Relaxed structures: TiNbC2

In TiNbC2, every Ti atom was replaced by Al, Zr or Hf. Each began in the structure of TiNbC2, and the atoms and the lattice relaxed within its symmetry.

TiNbC2 (P4/mmm), relaxed in r2SCAN+rVV10 (VASP):
{"group": "P4/mmm", "cell": {"a": 3.118, "c": 4.401}, "sites": [["C", "1b", 0, 0, 0.5], ["C", "1c", 0.5, 0.5, 0], ["Nb", "1a", 0, 0, 0], ["Ti", "1d", 0.5, 0.5, 0.5]]}

AlNbC2 (P4/mmm), relaxed in r2SCAN (VASP):
{"group": "P4/mmm", "cell": {"a": 3.096, "c": 4.386}, "sites": [["Al", "1d", 0.5, 0.5, 0.5], ["C", "1b", 0, 0, 0.5], ["C", "1c", 0.5, 0.5, 0], ["Nb", "1a", 0, 0, 0]]}

AlNbC2 (P4/mmm), relaxed in LDA (SIESTA):
{"group": "P4/mmm", "cell": {"a": 3.07, "c": 4.352}, "sites": [["Al", "1d", 0.5, 0.5, 0.5], ["C", "1b", 0, 0, 0.5], ["C", "1c", 0.5, 0.5, 0], ["Nb", "1a", 0, 0, 0]]}

ZrNbC2 (P4/mmm), relaxed in r2SCAN (VASP):
{"group": "P4/mmm", "cell": {"a": 3.25, "c": 4.579}, "sites": [["C", "1b", 0, 0, 0.5], ["C", "1c", 0.5, 0.5, 0], ["Nb", "1a", 0, 0, 0], ["Zr", "1d", 0.5, 0.5, 0.5]]}

ZrNbC2 (P4/mmm), relaxed in LDA (SIESTA):
{"group": "P4/mmm", "cell": {"a": 3.208, "c": 4.524}, "sites": [["C", "1b", 0, 0, 0.5], ["C", "1c", 0.5, 0.5, 0], ["Nb", "1a", 0, 0, 0], ["Zr", "1d", 0.5, 0.5, 0.5]]}

ZrNbC2 (P4/mmm), held on the lattice of TiNbC2, relaxed in r2SCAN (VASP):
{"group": "P4/mmm", "cell": {"a": 3.123, "c": 4.408}, "sites": [["C", "1b", 0, 0, 0.5], ["C", "1c", 0.5, 0.5, 0], ["Nb", "1a", 0, 0, 0], ["Zr", "1d", 0.5, 0.5, 0.5]]}

ZrNbC2 (P4/mmm), held on the lattice of TiNbC2, relaxed in PBEsol (Quantum ESPRESSO):
{"group": "P4/mmm", "cell": {"a": 3.099, "c": 4.374}, "sites": [["C", "1b", 0, 0, 0.5], ["C", "1c", 0.5, 0.5, 0], ["Nb", "1a", 0, 0, 0], ["Zr", "1d", 0.5, 0.5, 0.5]]}

ZrNbC2 (P4/mmm), held on the lattice of TiNbC2, relaxed in LDA (SIESTA):
{"group": "P4/mmm", "cell": {"a": 3.084, "c": 4.356}, "sites": [["C", "1b", 0, 0, 0.5], ["C", "1c", 0.5, 0.5, 0], ["Nb", "1a", 0, 0, 0], ["Zr", "1d", 0.5, 0.5, 0.5]]}
